Relaxed structures: RbYO2

In RbYO2, one Y atom in 7 was replaced by Ca, Zr or Hf. All runs used one cell of 28 atoms, in which the atoms and the lattice relaxed.

Ca substituting for Y in RbYO2 (R-3m), 1 in 7, spin-polarized, relaxed in PBEsol (VASP):
{"group": "R-3", "cell": {"a": 9.191, "c": 19.293}, "sites": [["Ca", "3b", 0, 0, 0.5], ["O", "6c", 0, 0, 0.225], ["O", "18f", 0.0465, 0.8089, 0.8924], ["O", "18f", 0.0502, 0.8014, 0.44], ["Rb", "3a", 0, 0, 0], ["Rb", "18f", 0.0492, 0.8129, 0.6656], ["Y", "18f", 0.0481, 0.809, 0.1667]]}

Zr substituting for Y in RbYO2 (R-3m), 1 in 7, relaxed in PBEsol (VASP):
{"group": "R-3", "cell": {"a": 9.091, "c": 19.309}, "sites": [["O", "6c", 0, 0, 0.2744], ["O", "18f", 0.044, 0.2228, 0.9428], ["O", "18f", 0.0489, 0.2389, 0.3919], ["Rb", "3b", 0, 0, 0.5], ["Rb", "18f", 0.0462, 0.2376, 0.1664], ["Y", "18f", 0.048, 0.2383, 0.6666], ["Zr", "3a", 0, 0, 0]]}

Hf substituting for Y in RbYO2 (R-3m), 1 in 7, relaxed in PBEsol (VASP):
{"group": "R-3", "cell": {"a": 9.081, "c": 19.344}, "sites": [["Hf", "3a", 0, 0, 0], ["O", "6c", 0, 0, 0.2745], ["O", "18f", 0.0431, 0.2192, 0.9432], ["O", "18f", 0.0493, 0.239, 0.3916], ["Rb", "3b", 0, 0, 0.5], ["Rb", "18f", 0.0459, 0.2378, 0.1664], ["Y", "18f", 0.0483, 0.2385, 0.6666]]}
